Crystal record: KAgO2 (P21/c)

The starting structure is that of LiAgO2 (P2_1/c), with Li replaced by K.

PBEsol: plane-wave DFT (VASP), gave the structure
HSE06@PBE: hybrid DFT (GPAW), at the PBEsol geometry
MACE-MPA-0: machine-learned potential, relaxed for itself

Computing times, on virtual CPUs of a shared server
Method | k-points | One run
PBEsol (VASP) | 4×6×4 | not given
HSE06@PBE (GPAW) | 2×4×3 | 2.9 min on 2 CPUs
MACE-MPA-0 | n/a | under 1 s on 1 CPU
One run is the wall time to compute the 8-atom cell from scratch, at fixed geometry with those k-points, plus any analysis of its bands, orbitals and charges, which differs between methods.

In PBEsol, the conduction edge lies off the points of symmetry and was only roughly located, which at times puts the electron mass 10% or more off.

The crystal is monoclinic (P21/c). Its primitive cell in POSCAR format:
KAgO2
1.0
5.921 0 -0.0202
0 3.723 0
-1.0023 0 5.4601
O K Ag
4 2 2
Direct
0.1771 0.6418 0.2375
0.8229 0.3582 0.7625
0.1771 0.8582 0.7375
0.8229 0.1418 0.2625
0.5 0 0.5
0.5 0.5 0
0 0 0
0 0.5 0.5

K has 4 O at 2.56 to 2.57 Å; Ag has 4 O at 2.02 to 2.03 Å.

At 0 K, PBEsol finds it unstable, with imaginary vibration at the zone centre (down to 66i cm⁻¹).

Property | PBEsol | HSE06@PBE | MACE-MPA-0
Band gap (eV) | 0.54 | 1.97 | n/a
Formation energy (eV/atom) | −0.678 | n/a | −0.699
Volume per atom (Å³) | 15.04 | n/a | 16.42
Bulk modulus (GPa) | 63 | n/a | 51
Harmonic-mean electron mass (m_e) | 1.002 | n/a | n/a
Harmonic-mean hole mass (m_e) | 1.47 | n/a | n/a
Shear modulus (GPa) | 28 | n/a | 21
Debye temperature from elasticity (K) | 321 | n/a | 286
Highest TO phonon at Γ (cm⁻¹) | 546 | n/a | 479

In PBEsol the gap is indirect; the valence edge is mainly O p and Ag d; the conduction edge is mainly Ag d and O p.